Trigonal Gd3Sc4InO12 from first principles

This crystal was derived from La2O3 (P-3m1) by replacing La by Gd, then making a 4 + 4 superlattice of Gd and Sc (0001) planes, then replacing 25% of the Gd by In in an ordered pattern.

We optimised the atoms and lattice with plane-wave PBE, keeping the symmetry. We then ran the hybrid B3LYP on the result.

Computing times, on virtual CPUs of a shared Intel Xeon (Granite Rapids) server
Method | k-points | One run
PBE | 7×7×1 | 2.5 min on 2 CPUs
B3LYP | 4×4×1 | 6 min on 2 CPUs
One run is the wall time to compute the 20-atom cell from scratch, at fixed geometry with those k-points, plus any analysis of its bands, orbitals and charges, which differs between methods.

A machine-learned potential finds that this structure, once disturbed, distorts and gains at least 18 meV per atom. PBE: Without U the 4f levels lie too near the Fermi level. B3LYP: An open 4f shell can settle in one of several states, which need not be the lowest. Bulk Gd3Sc4InO12 was computed with parallel spins. At its relaxed geometry under PBE, the lower of two antiparallel starts ends within 15 meV per magnetic atom, so the true order is left open.

The crystal is trigonal (P3m1). Its primitive cell in extended XYZ format, in Å:
20
Lattice="3.5464 0 0 -1.7732 3.0712 0 0 0 23.1884" pbc="T T T"
O 0 2.047 2.492
O 0 2.047 7.911
O 0 2.047 13.276
O 0 2.047 19.353
O 1.773 1.024 4.176
O 1.773 1.024 9.527
O 1.773 1.024 15.027
O 1.773 1.024 21.122
O 0 0 0.221
O 0 0 6.053
O 0 0 11.4
O 0 0 17.113
Sc 0 2.047 4.672
Sc 0 2.047 10.023
Sc 1.773 1.024 7.384
Sc 1.773 1.024 12.741
In 0 2.047 15.624
Gd 0 2.047 21.834
Gd 1.773 1.024 1.744
Gd 1.773 1.024 18.598

Property | Method and value
Band gap (eV) | PBE gives 2.03, B3LYP gives 3.67
Formation energy (eV/atom) | PBE gives −3.103
Spin moment per atom (μB) | PBE gives 1.05, B3LYP gives 1.05
Volume per atom (Å³) | PBE gives 12.63

In PBE the valence edge is mainly O p; the conduction edge is mainly In s and O p.

At 0 K, the machine-learned potential MACE-MPA-0 finds it unstable against strain.